Relaxed structures: In4HgSeTe2

Superlattices of In4HgSeTe2 and In4HgSeS2 were built with (001) interfaces. Each has n planes of Te and then n of S, and n was varied. Indices refer to the conventional cell of the ordered crystal (P2/m). Each stands free: its atoms and lattice relaxed, so the two kinds of layer share one in-plane lattice. The two pure crystals are given unstrained, in the same structure.

In4HgSeTe2 (P2/m), relaxed in PBEsol (GPAW):
{"group": "P2/m", "cell": {"a": 7.156, "b": 4.248, "c": 7.541, "beta": 108.93}, "sites": [["Hg", "1a", 0, 0, 0], ["In", "2m", 0.2296, 0, 0.7437], ["In", "2n", 0.2298, 0.5, 0.2479], ["Se", "1f", 0, 0.5, 0.5], ["Te", "1e", 0.5, 0.5, 0], ["Te", "1g", 0.5, 0, 0.5]]}

In4HgSeTeS (P2/m), 1 + 1 superlattice, relaxed in PBEsol (GPAW):
{"group": "P2/m", "cell": {"a": 7.076, "b": 4.1, "c": 7.309, "beta": 108.35}, "sites": [["Hg", "1a", 0, 0, 0], ["In", "2m", 0.2356, 0, 0.751], ["In", "2n", 0.2306, 0.5, 0.246], ["S", "1f", 0, 0.5, 0.5], ["Se", "1e", 0.5, 0.5, 0], ["Te", "1g", 0.5, 0, 0.5]]}

In4HgSeTeS (Pm), 2 + 2 superlattice, relaxed in PBEsol (GPAW):
{"group": "Pm", "cell": {"a": 7.251, "b": 4.06, "c": 14.037, "beta": 99.43}, "sites": [["Hg", "1a", 0.53, 0, 0.4967], ["Hg", "1a", 0.9947, 0, 0.0102], ["In", "1a", 0.1758, 0, 0.3742], ["In", "1a", 0.3704, 0, 0.1146], ["In", "1a", 0.6334, 0, 0.8913], ["In", "1a", 0.8649, 0, 0.6364], ["In", "1b", 0.1322, 0.5, 0.8902], ["In", "1b", 0.4141, 0.5, 0.6258], ["In", "1b", 0.6074, 0.5, 0.3545], ["In", "1b", 0.8375, 0.5, 0.1252], ["S", "1a", 0.7024, 0, 0.2306], ["S", "1b", 0.4874, 0.5, 0.0038], ["Se", "1b", 0.2202, 0.5, 0.24], ["Se", "1b", 0.7638, 0.5, 0.7617], ["Te", "1a", 0.2599, 0, 0.7558], ["Te", "1b", 0.0058, 0.5, 0.489]]}

In4HgSeTeS (P2/m), 3 + 3 superlattice, relaxed in r2SCAN (VASP):
{"group": "P2/m", "cell": {"a": 7.39, "b": 4.128, "c": 20.784, "beta": 91.18}, "sites": [["Hg", "1g", 0.5, 0, 0.5], ["Hg", "2m", 0.169, 0, 0.1547], ["In", "2m", 0.1704, 0, 0.9201], ["In", "2m", 0.1866, 0, 0.4101], ["In", "2m", 0.4864, 0, 0.2384], ["In", "2n", 0.0047, 0.5, 0.7663], ["In", "2n", 0.3583, 0.5, 0.5887], ["In", "2n", 0.359, 0.5, 0.0799], ["S", "1d", 0.5, 0, 0], ["S", "2n", 0.3189, 0.5, 0.8527], ["Se", "1b", 0, 0.5, 0], ["Se", "2n", 0.3253, 0.5, 0.3216], ["Te", "1f", 0, 0.5, 0.5], ["Te", "2m", 0.1728, 0, 0.6778]]}

In4HgSeTeS (P2/m), 3 + 3 superlattice, relaxed in PBEsol (GPAW):
{"group": "P2/m", "cell": {"a": 7.279, "b": 4.095, "c": 20.315, "beta": 91.32}, "sites": [["Hg", "1g", 0.5, 0, 0.5], ["Hg", "2m", 0.1646, 0, 0.1552], ["In", "2m", 0.1766, 0, 0.9192], ["In", "2m", 0.1886, 0, 0.4087], ["In", "2m", 0.4937, 0, 0.2344], ["In", "2n", 0.0083, 0.5, 0.7661], ["In", "2n", 0.3502, 0.5, 0.079], ["In", "2n", 0.3601, 0.5, 0.5883], ["S", "1d", 0.5, 0, 0], ["S", "2n", 0.3308, 0.5, 0.8468], ["Se", "1b", 0, 0.5, 0], ["Se", "2n", 0.3234, 0.5, 0.3208], ["Te", "1f", 0, 0.5, 0.5], ["Te", "2m", 0.1733, 0, 0.6763]]}

In4HgSeS2 (P2/m), relaxed in PBEsol (GPAW):
{"group": "P2/m", "cell": {"a": 6.851, "b": 3.942, "c": 7.295, "beta": 108.14}, "sites": [["Hg", "1a", 0, 0, 0], ["In", "2m", 0.2421, 0, 0.7413], ["In", "2n", 0.2505, 0.5, 0.2647], ["S", "1f", 0, 0.5, 0.5], ["S", "1g", 0.5, 0, 0.5], ["Se", "1e", 0.5, 0.5, 0]]}
